Relaxed structures: PbSe2

Superlattices of PbSe2 and PbS2 were built with (001) interfaces. Each has n planes of Se and then n of S, and n was varied. Each stands free: its atoms and lattice relaxed, so the two kinds of layer share one in-plane lattice. The two pure crystals are given unstrained, in the same structure.

PbSe2 (Pnnm), relaxed in HSE06 (VASP):
{"group": "Pnnm", "cell": {"a": 5.697, "b": 7.381, "c": 4.588}, "sites": [["Pb", "2a", 0, 0, 0], ["Se", "4g", 0.1586, 0.3979, 0]]}

PbSe2 (Pnnm), relaxed in r2SCAN (VASP):
{"group": "Pnnm", "cell": {"a": 5.715, "b": 7.397, "c": 4.542}, "sites": [["Pb", "2a", 0, 0, 0], ["Se", "4g", 0.1575, 0.3961, 0]]}

PbSeS (P2/m), 1 + 1 superlattice, relaxed in HSE06 (VASP):
{"group": "P2/m", "cell": {"a": 5.537, "b": 4.524, "c": 7.219, "beta": 93.85}, "sites": [["Pb", "1a", 0, 0, 0], ["Pb", "1h", 0.5, 0.5, 0.5], ["S", "2m", 0.1417, 0, 0.414], ["Se", "2n", 0.3339, 0.5, 0.8905]]}

PbSeS (P2/m), 1 + 1 superlattice, relaxed in PBEsol (GPAW):
{"group": "P2/m", "cell": {"a": 5.506, "b": 4.398, "c": 7.158, "beta": 95.17}, "sites": [["Pb", "1a", 0, 0, 0], ["Pb", "1h", 0.5, 0.5, 0.5], ["S", "2m", 0.1403, 0, 0.4113], ["Se", "2n", 0.3319, 0.5, 0.885]]}

PbSeS (P2/m), 1 + 1 superlattice, relaxed in r2SCAN (VASP):
{"group": "P2/m", "cell": {"a": 5.551, "b": 4.484, "c": 7.234, "beta": 94.13}, "sites": [["Pb", "1a", 0, 0, 0], ["Pb", "1h", 0.5, 0.5, 0.5], ["S", "2m", 0.1406, 0, 0.4128], ["Se", "2n", 0.3346, 0.5, 0.8883]]}

PbSeS (P21212), 2 + 2 superlattice, relaxed in HSE06 (VASP):
{"group": "P2_12_12", "cell": {"a": 5.563, "b": 7.16, "c": 9.098}, "sites": [["Pb", "2a", 0, 0, 0.3607], ["Pb", "2a", 0, 0, 0.8851], ["S", "4c", 0.1405, 0.4061, 0.8808], ["Se", "4c", 0.1708, 0.4038, 0.3793]]}

PbSeS (P21212), 2 + 2 superlattice, relaxed in PBEsol (GPAW):
{"group": "P2_12_12", "cell": {"a": 5.526, "b": 7.102, "c": 8.87}, "sites": [["Pb", "2a", 0, 0, 0.3596], ["Pb", "2a", 0, 0, 0.8868], ["S", "4c", 0.1397, 0.4016, 0.8778], ["Se", "4c", 0.1722, 0.401, 0.3775]]}

PbSeS (P21212), 2 + 2 superlattice, relaxed in r2SCAN (VASP):
{"group": "P2_12_12", "cell": {"a": 5.579, "b": 7.181, "c": 9.002}, "sites": [["Pb", "2a", 0, 0, 0.3599], ["Pb", "2a", 0, 0, 0.8856], ["S", "4c", 0.1387, 0.4039, 0.8793], ["Se", "4c", 0.1698, 0.402, 0.3782]]}

PbS2 (Pnnm), relaxed in HSE06 (VASP):
{"group": "Pnnm", "cell": {"a": 5.402, "b": 7.028, "c": 4.463}, "sites": [["Pb", "2a", 0, 0, 0], ["S", "4g", 0.1484, 0.4082, 0]]}

PbS2 (Pnnm), relaxed in PBEsol (GPAW):
{"group": "Pnnm", "cell": {"a": 5.377, "b": 6.975, "c": 4.353}, "sites": [["Pb", "2a", 0, 0, 0], ["S", "4g", 0.1486, 0.4046, 0]]}
